ScNaH2F2 (R3m)

ScNaH2F2 was derived from LuAgH2F2 (R3m; itself made from CaF2 by substitution) by replacing Ag by Au, then replacing Lu by Sc, then replacing Au by Na.

VASP relaxed the cell in rev-vdW-DF2, with PBE PAW potentials (H, F, Na_pv, Sc_sv), a 520 eV cutoff, Gaussian smearing of 0.02 eV. That geometry also served for revTPSS (VASP).

Computing times, on virtual CPUs of a shared server
Method | k-points | One run
rev-vdW-DF2 (VASP) | 8×8×8 | 64 s on 1 CPU
revTPSS (VASP) | 8×8×8 | 7.5 min on 1 CPU
One run is the wall time to compute the 6-atom cell from scratch, at fixed geometry with those k-points, plus any analysis of its bands, orbitals and charges, which differs between methods.

The cell's proportions changed by 53% as it relaxed.

Band gap (eV): rev-vdW-DF2 gives 3.23, revTPSS gives 3.70
Formation energy (eV/atom): rev-vdW-DF2 gives −1.975
Volume per atom (Å³): rev-vdW-DF2 gives 11.79

In rev-vdW-DF2 the gap is indirect; the conduction edge is mainly Sc d.

The crystal is trigonal (R3m). Its primitive cell in fractional coordinates:
a, b, c = 3.633, 3.633, 6.538 Å; α, β, γ = 106.13°, 106.13°, 60°
H 0.8931 0.8931 0.6792
H 0.3567 0.3567 0.0702
F 0.6406 0.6406 0.9217
F 0.1079 0.1079 0.3237
Na 0.5018 0.5018 0.5055
Sc 0.9999 0.9999 0.9997

Na has 4 F at 2.38 to 2.58 and 4 H at 2.36 to 2.70 Å; Sc has 4 F at 2.01 to 2.15 and 4 H at 1.98 to 2.14 Å.